Crystal record: CoCuAl2 (Pmc21)

The starting structure is that of NiGe (Pnma), with Ni replaced by equal parts of Co and Cu and Ge replaced by Al in one ordered arrangement.

Method
VASP relaxed the cell in PBE, with PBE PAW potentials (Al, Co, Cu), a 500 eV cutoff, Gaussian smearing of 0.1 eV. A copy was also relaxed with the machine-learned potential SevenNet-0.

Computing times, on virtual CPUs of a shared server
Method | k-points | One run
PBE (VASP) | 9×7×7 | 3 min on 1 CPU
SevenNet-0 | n/a | under 1 s on 1 CPU
One run is the wall time to compute the 8-atom cell from scratch, at fixed geometry with those k-points, plus any analysis of its bands, orbitals and charges, which differs between methods.

The density of states is a broadened average over interpolated bands, and can be 20% or more from the value at the Fermi level itself. The properties listed below are for a state with no moment on Co.

Structure
The crystal is orthorhombic (Pmc21). Its primitive cell in extended XYZ format, in Å:
8
Lattice="4.0571 0 0 0 5.0827 0 0 0 4.9409" pbc="T T T"
Al 2.029 4.251 1.856
Al 0 2.904 3.189
Al 2.029 0.832 4.326
Al 0 2.179 0.719
Co 2.029 1.802 2.008
Co 2.029 3.281 4.478
Cu 0 0.367 2.829
Cu 0 4.716 0.358

Properties
Formation energy (eV/atom): PBE gives −0.322, SevenNet-0 gives −0.397
Volume per atom (Å³): PBE gives 12.74, SevenNet-0 gives 12.67
Bulk modulus (GPa): SevenNet-0 gives 129
Density of states at E_F (states/eV per atom): PBE gives 0.44

It has no band gap in PBE, and the states at the Fermi level are mainly Co d. The force field EAM has no result, as it relaxes the parent to another structure.

Stability
At 0 K, SevenNet-0 finds no imaginary vibration in a supercell of 64 atoms.